Cd2Pb4Se3S3 (P1)

Cd2Pb4Se3S3 was built from CdHg2Se3 (Cc) by replacing 50% of the Se by S in an ordered pattern, then replacing Hg by Pb.

How was it computed?
The geometry is from r2SCAN (VASP, 450 eV cutoff). Single-point runs followed with the hybrid HSE06 (VASP). Values from PBEsol (GPAW) follow a separate relaxation.

Computing times, on virtual CPUs of a shared Intel Xeon server
Method | k-points | One run
r2SCAN (VASP) | 4×4×4 | not given
r2SCAN (GPAW) | 4×4×4 | 27 min on 8 CPUs
PBEsol (GPAW) | 4×4×4 | 3.9 min on 4 CPUs
mBJ (VASP) | 4×4×4 | not given
rMS-RPBEl (VASP) | 4×4×4 | not given
HSE06 (VASP) | 2×2×2 | not given
M06-SX (VASP) | 2×2×2 | not given
One run is the wall time to compute the 12-atom cell from scratch, at fixed geometry with those k-points, plus any analysis of its bands, orbitals and charges, which differs between methods.

The cell's proportions changed by 98% as it relaxed. Spin-orbit coupling is left out of the properties listed below, though the crystal holds Pb. The formation energy's elemental references include the S8 molecule.

Where are the atoms?
data_Cd2Pb4Se3S3
_symmetry_space_group_name_H-M 'P1'
_symmetry_Int_Tables_number 1
_cell_length_a 6.105
_cell_length_b 7.191
_cell_length_c 8.346
_cell_angle_alpha 106.39
_cell_angle_beta 90.58
_cell_angle_gamma 115.01
loop_
_atom_site_label
_atom_site_fract_x
_atom_site_fract_y
_atom_site_fract_z
S1 0.3691 0.1448 0.0856
S2 0.6858 0.7886 0.257
Se1 0.6971 0.7945 0.7032
Se2 0.3689 0.1493 0.5534
Se3 0.0192 0.4351 0.8773
S3 0.0108 0.4435 0.4042
Cd1 0.8979 0.124 0.5477
Cd2 0.5859 0.4622 0.3883
Pb1 0.8905 0.1222 0.0734
Pb2 0.5436 0.4595 0.901
Pb3 0.2241 0.7912 0.234
Pb4 0.2112 0.7896 0.7189

What is known of its stability?
At 0 K, the machine-learned potential PET-OMAD-S finds no imaginary vibration in a supercell of 48 atoms.

What does the calculation predict?
Method | Band gap (eV) | Formation energy (eV/atom) | Volume per atom (Å³)
r2SCAN | 1.30 | −0.657 | 26.25
HSE06 | 1.53 | n/a | n/a
PBEsol | 0.75 | −0.511 | 25.14

In r2SCAN the gap is indirect; the valence edge is mainly Se p, S p and Pb s.